Relaxed structures: Ir3Rh5Co8

The amount of Fe in Ir3Rh5Co8 was varied, by putting it in place of one Co atom (site 8 of 8) in cells of 48 and 16 atoms. In each cell the atoms and the lattice relaxed.

Ir3Rh5Co8 (P3m1), spin-polarized, relaxed in PBEsol:
{"group": "P3m1", "cell": {"a": 2.623, "c": 33.14}, "sites": [["Co", "1a", 0, 0, 0.0043], ["Co", "1a", 0, 0, 0.1203], ["Co", "1b", "1/3", "2/3", 0.0623], ["Co", "1b", "1/3", "2/3", 0.3032], ["Co", "1b", "1/3", "2/3", 0.5631], ["Co", "1b", "1/3", "2/3", 0.8215], ["Co", "1c", "2/3", "1/3", 0.1774], ["Co", "1c", "2/3", "1/3", 0.9472], ["Ir", "1a", 0, 0, 0.3649], ["Ir", "1a", 0, 0, 0.7599], ["Ir", "1c", "2/3", "1/3", 0.4332], ["Rh", "1a", 0, 0, 0.2405], ["Rh", "1a", 0, 0, 0.5014], ["Rh", "1a", 0, 0, 0.6245], ["Rh", "1a", 0, 0, 0.8841], ["Rh", "1c", "2/3", "1/3", 0.6924]]}

Fe substituting for Co (site 8 of 8) in Ir3Rh5Co8 (P3m1), 4.17% Fe, spin-polarized, relaxed in PBEsol:
{"group": "P31m", "cell": {"a": 4.545, "c": 33.166}, "sites": [["Co", "1a", 0, 0, 0.1776], ["Co", "2b", "1/3", "2/3", 0.1776], ["Co", "2b", "1/3", "2/3", 0.9469], ["Co", "3c", 0, 0.3341, 0.1205], ["Co", "3c", 0, 0.3415, 0.005], ["Co", "3c", 0, 0.6664, 0.8211], ["Co", "3c", 0, 0.6666, 0.563], ["Co", "3c", 0, 0.6667, 0.3032], ["Co", "3c", 0, 0.669, 0.0625], ["Fe", "1a", 0, 0, 0.9476], ["Ir", "1a", 0, 0, 0.4331], ["Ir", "2b", "1/3", "2/3", 0.4332], ["Ir", "3c", 0, 0.3333, 0.7597], ["Ir", "3c", 0, 0.3333, 0.3649], ["Rh", "1a", 0, 0, 0.6922], ["Rh", "2b", "1/3", "2/3", 0.6921], ["Rh", "3c", 0, 0.3333, 0.6244], ["Rh", "3c", 0, 0.3333, 0.5013], ["Rh", "3c", 0, 0.3333, 0.2406], ["Rh", "3c", 0, 0.3341, 0.8837]]}

Fe substituting for Co (site 8 of 8) in Ir3Rh5Co8 (P3m1), 12.5% Fe, spin-polarized, relaxed in PBEsol:
16
Lattice="2.6259 0 0 -1.313 2.2741 0 0 0 33.2106" pbc="T T T"
Co 0 0 0.204
Co 0 1.516 2.093
Co 0 0 4.023
Co 1.313 0.758 5.914
Rh 0 0 8.004
Co 0 1.516 10.08
Ir 0 0 12.125
Ir 1.313 0.758 14.386
Rh 0 0 16.646
Co 0 1.516 18.689
Rh 0 0 20.724
Rh 1.313 0.758 22.972
Ir 0 0 25.21
Co 0 1.516 27.246
Rh 0 0 29.319
Fe 1.313 0.758 31.447
